Relaxed structures: MgGeN2

A uniaxial stress strained MgGeN2 along [001]. Positive strain is tensile. Indices refer to the conventional cell of the ordered crystal (Pna21). The atoms and the rest of the lattice relaxed, so that the only stress is the imposed one.

MgGeN2 (Pna21), -1.5% uniaxial strain along [001], relaxed in PBEsol (VASP):
{"group": "Pna2_1", "cell": {"a": 5.511, "b": 6.652, "c": 5.096}, "sites": [["Ge", "4a", 0.0738, 0.1262, 0.0063], ["Mg", "4a", 0.0842, 0.6231, 0.9969], ["N", "4a", 0.0592, 0.1066, 0.3701], ["N", "4a", 0.0998, 0.6438, 0.4067]]}

MgGeN2 (Pna21), -0.75% uniaxial strain along [001], relaxed in PBEsol (VASP):
{"group": "Pna2_1", "cell": {"a": 5.505, "b": 6.636, "c": 5.135}, "sites": [["Ge", "4a", 0.0736, 0.126, 0.0068], ["Mg", "4a", 0.0843, 0.6232, 0.9984], ["N", "4a", 0.0595, 0.1067, 0.3687], ["N", "4a", 0.1, 0.6438, 0.4061]]}

MgGeN2 (Pna21), +0.75% uniaxial strain along [001], relaxed in PBEsol (VASP):
{"group": "Pna2_1", "cell": {"a": 5.493, "b": 6.605, "c": 5.213}, "sites": [["Ge", "4a", 0.0735, 0.1257, 0.0078], ["Mg", "4a", 0.0846, 0.6234, 0.0011], ["N", "4a", 0.0599, 0.1068, 0.366], ["N", "4a", 0.1004, 0.6437, 0.4051]]}

MgGeN2 (Pna21), +1.5% uniaxial strain along [001], relaxed in PBEsol (VASP):
{"group": "Pna2_1", "cell": {"a": 5.488, "b": 6.59, "c": 5.251}, "sites": [["Ge", "4a", 0.0735, 0.1255, 0.0083], ["Mg", "4a", 0.0848, 0.6235, 0.0023], ["N", "4a", 0.0601, 0.1069, 0.3647], ["N", "4a", 0.1005, 0.6437, 0.4047]]}

MgGeN2 (Pna21), +1.5% uniaxial strain along [001], other dimensions held, relaxed in PBEsol (VASP):
{"group": "Pna2_1", "cell": {"a": 5.499, "b": 6.62, "c": 5.251}, "sites": [["Ge", "4a", 0.0733, 0.1255, 0.0081], ["Mg", "4a", 0.0848, 0.6235, 0.0018], ["N", "4a", 0.0597, 0.1066, 0.3649], ["N", "4a", 0.1005, 0.6439, 0.4051]]}
